Relaxed structures: K2NaSbCl6

One point defect at a time was put into K2NaSbCl6: Sb-on-Cl antisite (site 1 of 2); K vacancy (site 1 of 2); Cl interstitial. The perfect cell has 30 atoms. Its lattice was held, and the atoms relaxed.

K2NaSbCl6 (R3), relaxed in HSE06:
{"group": "R3", "cell": {"a": 7.504, "c": 18.578}, "sites": [["Cl", "9b", 0.0251, 0.6026, 0.0352], ["Cl", "9b", 0.0783, 0.3344, 0.8725], ["K", "3a", 0, 0, 0.5058], ["K", "3a", 0, 0, 0.9998], ["Na", "3a", 0, 0, 0.7792], ["Sb", "3a", 0, 0, 0.283]]}

K2NaSbCl6 (R3), relaxed in r2SCAN:
{"group": "R3", "cell": {"a": 7.478, "c": 18.229}, "sites": [["Cl", "9b", 0.08, 0.3347, 0.7961], ["Cl", "9b", 0.0886, 0.7335, 0.2977], ["K", "3a", 0, 0, 0.4915], ["K", "3a", 0, 0, 0.9972], ["Na", "3a", 0, 0, 0.2212], ["Sb", "3a", 0, 0, 0.7178]]}

K2NaSbCl6 (R3), relaxed in r2SCAN+D3(BJ):
{"group": "R3", "cell": {"a": 7.451, "c": 17.817}, "sites": [["Cl", "9b", 0.0796, 0.3352, 0.7979], ["Cl", "9b", 0.0871, 0.7338, 0.2978], ["K", "3a", 0, 0, 0.4875], ["K", "3a", 0, 0, 0.9937], ["Na", "3a", 0, 0, 0.222], ["Sb", "3a", 0, 0, 0.7188]]}

A neutral Sb-on-Cl antisite (site 1 of 2) in K2NaSbCl6 (R3), 30-atom cell, relaxed in HSE06:
30
Lattice="-7.5039 0 0 -3.752 6.4986 0 0 0 -18.578" pbc="T T T"
Cl -2.921 0.028 -18.163
Cl -5.812 2.662 -18.196
Cl -9.422 3.89 -17.969
K -7.38 0.015 -17.524
Na -3.626 2.163 -16.556
K -7.508 4.31 -15.118
Cl -5.285 0.547 -15.036
Cl -4.358 4.35 -14.99
Cl -1.471 1.543 -14.874
Sb -11.132 6.393 -13.344
K -3.66 2.055 -12.566
Cl -9.425 4.794 -12.255
Cl -6.734 1.894 -11.823
Cl -5.586 5.754 -11.825
Na -7.874 3.735 -10.064
Cl -2.759 2.336 -9.587
K -4.835 6.379 -8.692
Sb -8.823 6.482 -8.474
Cl -6.055 3.685 -7.983
Sb -4.036 2.173 -7.114
Cl -9.887 5.321 -6.529
Cl -1.983 0.725 -5.805
K -7.224 4.508 -5.159
Cl -5.348 1.95 -4.931
Na -7.352 0.18 -4.225
Cl -8.1 2.375 -2.557
Cl -5.28 4.896 -2.599
Cl -8.901 5.833 -2.527
K -3.705 2.142 -2.081
Sb -7.362 4.358 -1.049

A neutral Sb-on-Cl antisite (site 1 of 2) in K2NaSbCl6 (R3), 30-atom cell, relaxed in PBEsol:
30
Lattice="-7.4259 0 0 -3.7129 6.431 0 0 0 -18.3046" pbc="T T T"
Cl -5.624 2.586 -18.004
K -10.918 6.342 -17.876
Cl -6.581 6.396 -17.791
Cl -9.204 3.752 -17.589
Na -3.604 2.105 -16.248
Cl -5.429 0.547 -14.847
Cl -4.424 4.308 -14.836
K -7.525 4.301 -14.702
Cl -1.577 1.556 -14.527
Sb -3.718 6.286 -13.183
K -3.749 2.013 -12.325
Cl -9.409 4.652 -12.113
Cl -5.759 5.622 -11.655
Cl -6.739 1.771 -11.539
Na -7.689 3.845 -10.003
Cl -2.741 2.41 -9.437
K -4.738 6.408 -8.651
Sb -4.953 0.063 -8.388
Cl -5.952 3.771 -7.838
Sb -3.927 2.229 -7
Cl -9.724 5.264 -6.474
Cl -1.899 0.761 -5.711
K -7.09 4.512 -5.054
Cl -5.257 1.974 -4.789
Na -7.192 0.162 -4.219
Cl -5.134 4.906 -2.496
Cl -7.961 2.252 -2.449
Cl -8.872 5.759 -2.383
K -3.607 2.069 -2.119
Sb -7.225 4.27 -0.966

A neutral Sb-on-Cl antisite (site 1 of 2) in K2NaSbCl6 (R3), 30-atom cell, relaxed in r2SCAN:
30
Lattice="-7.4777 0 0 -3.7389 6.4759 0 0 0 -18.2294" pbc="T T T"
Cl -5.712 2.591 -17.883
Cl -6.682 6.403 -17.695
Cl -9.319 3.75 -17.557
K -11.053 6.382 -17.516
Na -3.62 2.116 -16.213
Cl -5.409 0.546 -14.814
Cl -4.366 4.339 -14.775
K -7.499 4.308 -14.725
Cl -1.525 1.527 -14.569
Sb -11.148 6.372 -13.125
K -3.664 2.069 -12.288
Cl -9.375 4.759 -12.077
Cl -6.728 1.949 -11.653
Cl -5.699 5.734 -11.549
Na -7.721 3.895 -9.98
Cl -2.69 2.507 -9.373
K -1.057 0.018 -8.51
Sb -5.006 0.085 -8.387
Cl -6.022 3.801 -7.816
Sb -4.015 2.249 -6.958
Cl -9.851 5.348 -6.488
Cl -1.999 0.755 -5.574
K -7.237 4.5 -5.023
Cl -5.403 1.947 -4.808
Na -7.302 0.098 -4.152
Cl -5.185 4.867 -2.508
Cl -8.027 2.212 -2.415
Cl -8.933 5.733 -2.447
K -3.655 2.025 -2.14
Sb -7.302 4.255 -0.98

A neutral Sb-on-Cl antisite (site 1 of 2) in K2NaSbCl6 (R3), 30-atom cell, relaxed in r2SCAN+D3(BJ):
30
Lattice="-7.4508 0 0 -3.7254 6.4526 0 0 0 -17.8173" pbc="T T T"
Cl -5.68 2.583 -17.433
K -11.008 6.339 -17.42
Cl -6.651 6.368 -17.303
Cl -9.249 3.764 -17.094
Na -3.589 2.094 -15.834
Cl -5.398 0.506 -14.506
Cl -4.352 4.318 -14.453
Cl -1.511 1.522 -14.25
K -7.441 4.275 -14.303
Sb -11.107 6.345 -12.848
K -3.653 2.046 -11.986
Cl -9.356 4.721 -11.785
Cl -6.696 1.988 -11.412
Cl -5.743 5.733 -11.275
Na -7.634 3.949 -9.777
Cl -2.643 2.575 -9.121
K -1.025 0.09 -8.323
Sb -4.96 0.152 -8.246
Cl -5.974 3.86 -7.638
Sb -4.005 2.289 -6.765
Cl -9.83 5.354 -6.395
Cl -2.042 0.781 -5.364
K -7.251 4.491 -4.911
Cl -5.482 1.939 -4.681
Na -7.297 0.04 -4.068
Cl -5.11 4.801 -2.451
Cl -8.941 5.657 -2.404
Cl -8.008 2.06 -2.228
K -3.642 1.954 -2.149
Sb -7.268 4.197 -0.925

A neutral K vacancy (site 1 of 2) in K2NaSbCl6 (R3), 30-atom cell, spin-polarized, relaxed in HSE06:
29
Lattice="-7.5039 0 0 -3.752 6.4986 0 0 0 -18.578" pbc="T T T"
Cl -6.149 2.794 -18.116
Cl -9.514 3.928 -18.116
Cl -6.849 6.275 -18.116
Na -3.752 2.166 -16.5
K -7.504 4.332 -15.44
Cl -5.266 0.507 -14.751
Cl -1.558 1.684 -14.751
Cl -4.432 4.307 -14.751
Sb 0 0 -13.348
K -3.752 2.166 -12.4
Cl -6.845 1.991 -11.735
Cl -9.861 4.933 -11.735
Cl -5.806 6.073 -11.735
Na -7.504 4.332 -10.255
K 0 0 -9.177
Cl -4.408 0.004 -8.48
Cl -1.551 2.679 -8.48
Cl -5.296 3.815 -8.48
Sb -3.752 2.166 -7.051
K -7.504 4.332 -6.035
Cl -2.331 0.609 -5.441
Cl -5.81 1.714 -5.441
Cl -3.114 4.175 -5.441
Na 0 0 -4.002
K -3.752 2.166 -2.863
Cl -8.141 2.388 -2.473
Cl -5.502 4.752 -2.473
Cl -8.869 5.856 -2.473
Sb -7.504 4.332 -0.972

A neutral K vacancy (site 1 of 2) in K2NaSbCl6 (R3), 30-atom cell, spin-polarized, relaxed in PBEsol:
29
Lattice="-7.4259 0 0 -3.7129 6.431 0 0 0 -18.3046" pbc="T T T"
Cl -6.095 2.719 -17.834
Cl -9.45 3.919 -17.834
Cl -6.733 6.224 -17.834
Na -3.713 2.144 -16.298
K -7.426 4.287 -15.231
Cl -5.197 0.505 -14.545
Cl -1.552 1.678 -14.545
Cl -4.39 4.248 -14.545
Sb 0 0 -13.157
K -3.713 2.144 -12.223
Cl -6.754 1.978 -11.54
Cl -9.762 4.86 -11.54
Cl -5.762 6.024 -11.54
Na -7.426 4.287 -10.104
K 0 0 -9.042
Cl -8.937 2.655 -8.346
Cl -5.257 3.795 -8.346
Cl -8.084 6.412 -8.346
Sb -3.713 2.144 -6.946
K -7.426 4.287 -5.894
Cl -2.305 0.596 -5.332
Cl -5.757 1.699 -5.332
Cl -3.076 4.137 -5.332
Na 0 0 -3.925
K -3.713 2.144 -2.83
Cl -8.077 2.362 -2.493
Cl -5.433 4.687 -2.493
Cl -8.768 5.814 -2.493
Sb -7.426 4.287 -0.971

A neutral K vacancy (site 1 of 2) in K2NaSbCl6 (R3), 30-atom cell, spin-polarized, relaxed in r2SCAN:
29
Lattice="-7.4777 0 0 -3.7389 6.4759 0 0 0 -18.2294" pbc="T T T"
Cl -6.131 2.75 -17.752
Cl -9.509 3.935 -17.752
Cl -6.794 6.267 -17.752
Na -3.739 2.159 -16.235
K -7.478 4.317 -15.062
Cl -5.242 0.535 -14.511
Cl -1.581 1.668 -14.511
Cl -4.393 4.272 -14.511
Sb 0 0 -13.124
K -3.739 2.159 -12.112
Cl -6.836 2.013 -11.514
Cl -9.795 4.914 -11.514
Cl -5.803 6.026 -11.514
Na -7.478 4.317 -10.068
K 0 0 -8.965
Cl -9.018 2.69 -8.351
Cl -5.299 3.797 -8.351
Cl -8.117 6.464 -8.351
Sb -3.739 2.159 -6.932
K -7.478 4.317 -5.829
Cl -2.293 0.609 -5.327
Cl -5.804 1.681 -5.327
Cl -3.12 4.185 -5.327
Na 0 0 -3.896
K -3.739 2.159 -2.777
Cl -8.119 2.38 -2.479
Cl -5.479 4.731 -2.479
Cl -8.835 5.842 -2.479
Sb -7.478 4.317 -0.953

A neutral K vacancy (site 1 of 2) in K2NaSbCl6 (R3), 30-atom cell, spin-polarized, relaxed in r2SCAN+D3(BJ):
29
Lattice="-7.4508 0 0 -3.7254 6.4526 0 0 0 -17.8173" pbc="T T T"
Cl -6.151 2.685 -17.319
Cl -9.501 3.985 -17.319
Cl -6.701 6.235 -17.319
Na -3.725 2.151 -15.915
K -7.451 4.302 -14.581
Cl -5.216 0.545 -14.221
Cl -1.59 1.663 -14.221
Cl -4.371 4.244 -14.221
Sb 0 0 -12.867
K -3.725 2.151 -11.779
Cl -6.815 2.021 -11.27
Cl -9.744 4.892 -11.27
Cl -5.793 5.993 -11.27
Na -7.451 4.302 -9.862
K 0 0 -8.707
Cl -8.988 2.682 -8.205
Cl -5.279 3.78 -8.205
Cl -8.085 6.443 -8.205
Sb -3.725 2.151 -6.794
K -7.451 4.302 -5.637
Cl -2.265 0.599 -5.212
Cl -5.8 1.662 -5.212
Cl -3.112 4.192 -5.212
Na 0 0 -3.769
K -3.725 2.151 -2.676
Cl -8.115 2.383 -2.448
Cl -5.457 4.686 -2.448
Cl -8.781 5.836 -2.448
Sb -7.451 4.302 -0.911

A neutral Cl interstitial in K2NaSbCl6 (R3), 30-atom cell, spin-polarized, relaxed in HSE06:
31
Lattice="-7.5039 0 0 -3.752 6.4986 0 0 0 -18.578" pbc="T T T"
Na -3.72 1.878 -18.53
K -3.7 6.189 -17.939
Cl -6.72 5.901 -17.746
Cl -6.269 2.502 -17.594
Cl -9.336 3.733 -17.638
Cl -1.294 1.188 -15.184
K -7.363 4.149 -15.151
Cl -5.419 0.319 -14.576
Cl -4.157 4.351 -14.409
Sb -0.057 0.081 -13.396
Cl -7.115 2.429 -12.339
Cl -6.053 6.351 -12.156
K -3.945 2.494 -11.534
Cl -10.156 5.445 -11.426
Na -7.55 4.627 -10.549
Cl -9.039 2.918 -9.056
Cl -4.338 0.364 -8.96
Cl -5.37 4.094 -9.024
K -7.472 0.22 -8.427
Sb -3.713 2.468 -7.432
K -7.483 4.502 -6.505
Cl -2.141 1.007 -6.128
Cl -5.73 1.784 -6.01
Cl -3.158 4.498 -5.847
Cl -6.735 5.074 -3.692
K -3.848 1.543 -3.5
Na -4.154 5.817 -3.241
Cl -1.14 1.729 -1.837
Cl -9.158 6.125 -1.606
Cl -4.587 3.835 -1.505
Sb -7.469 4.041 -0.813

A neutral Cl interstitial in K2NaSbCl6 (R3), 30-atom cell, spin-polarized, relaxed in PBEsol:
31
Lattice="-7.4259 0 0 -3.7129 6.431 0 0 0 -18.3046" pbc="T T T"
Na -3.652 1.892 -18.195
K -3.612 6.124 -17.615
Cl -6.596 5.87 -17.497
Cl -9.225 3.696 -17.354
Cl -6.17 2.466 -17.322
Cl -1.297 1.214 -14.994
K -7.272 4.114 -14.966
Cl -5.311 0.343 -14.361
Cl -4.105 4.277 -14.248
Sb -0.057 0.08 -13.21
Cl -7.042 2.422 -12.134
Cl -6.014 6.277 -11.961
K -3.923 2.456 -11.446
Cl -10.08 5.36 -11.206
Na -7.495 4.565 -10.421
Cl -4.313 0.35 -8.851
Cl -8.98 2.887 -8.898
Cl -5.315 4.004 -8.873
K -7.413 0.202 -8.282
Sb -3.703 2.419 -7.316
K -7.427 4.447 -6.397
Cl -2.119 0.907 -6.003
Cl -5.751 1.736 -5.894
Cl -3.138 4.474 -5.747
Cl -6.696 4.987 -3.577
K -3.817 1.544 -3.445
Na -4.069 5.805 -3.229
Cl -1.1 1.751 -1.884
Cl -9.076 6.082 -1.591
Cl -4.534 3.825 -1.483
Sb -7.333 4.023 -0.88

A neutral Cl interstitial in K2NaSbCl6 (R3), 30-atom cell, spin-polarized, relaxed in r2SCAN:
31
Lattice="-7.4777 0 0 -3.7389 6.4759 0 0 0 -18.2294" pbc="T T T"
Na -3.685 1.901 -18.166
K -3.666 6.199 -17.537
Cl -6.676 5.922 -17.357
Cl -6.208 2.523 -17.206
Cl -9.304 3.747 -17.248
Cl -1.317 1.263 -14.905
K -7.335 4.177 -14.808
Cl -5.375 0.38 -14.351
Cl -4.117 4.345 -14.287
Sb -0.051 0.068 -13.184
Cl -7.085 2.384 -12.029
Cl -6.053 6.236 -11.953
K -3.925 2.425 -11.421
Cl -10.109 5.34 -11.237
Na -7.542 4.574 -10.369
Cl -9.044 2.886 -8.901
Cl -5.358 4.028 -8.875
Cl -4.326 0.318 -8.827
K -7.455 0.182 -8.301
Sb -3.725 2.415 -7.286
K -7.486 4.453 -6.398
Cl -2.111 0.94 -5.999
Cl -5.778 1.709 -5.879
Cl -3.174 4.462 -5.694
Cl -6.737 5.05 -3.603
K -3.823 1.602 -3.436
Na -4.126 5.871 -3.211
Cl -1.147 1.731 -1.794
Cl -4.536 3.901 -1.453
Cl -9.11 6.194 -1.547
Sb -7.414 4.074 -0.791

A neutral Cl interstitial in K2NaSbCl6 (R3), 30-atom cell, spin-polarized, relaxed in r2SCAN+D3(BJ):
31
Lattice="-7.4508 0 0 -3.7254 6.4526 0 0 0 -17.8173" pbc="T T T"
Na -3.674 1.952 -17.673
K -3.649 6.212 -17.114
Cl -6.645 5.95 -16.951
Cl -6.182 2.54 -16.773
Cl -9.269 3.773 -16.825
Cl -1.344 1.33 -14.548
K -7.317 4.2 -14.421
Cl -5.343 0.405 -14.064
Cl -4.116 4.351 -14.075
Sb -0.049 0.059 -12.912
Cl -7.031 2.326 -11.691
Cl -6.027 6.162 -11.678
K -3.893 2.365 -11.258
Cl -10.065 5.24 -11.017
Na -7.523 4.525 -10.134
Cl -9.044 2.836 -8.72
Cl -5.337 3.982 -8.677
Cl -4.331 0.289 -8.646
K -7.438 0.158 -8.142
Sb -3.729 2.37 -7.108
K -7.484 4.392 -6.258
Cl -2.085 0.891 -5.848
Cl -5.798 1.666 -5.705
Cl -3.153 4.425 -5.53
Cl -6.713 5.032 -3.504
K -3.795 1.631 -3.334
Na -4.077 5.894 -3.172
Cl -1.113 1.762 -1.792
Cl -9.096 6.194 -1.535
Cl -4.505 3.927 -1.407
Sb -7.372 4.097 -0.8
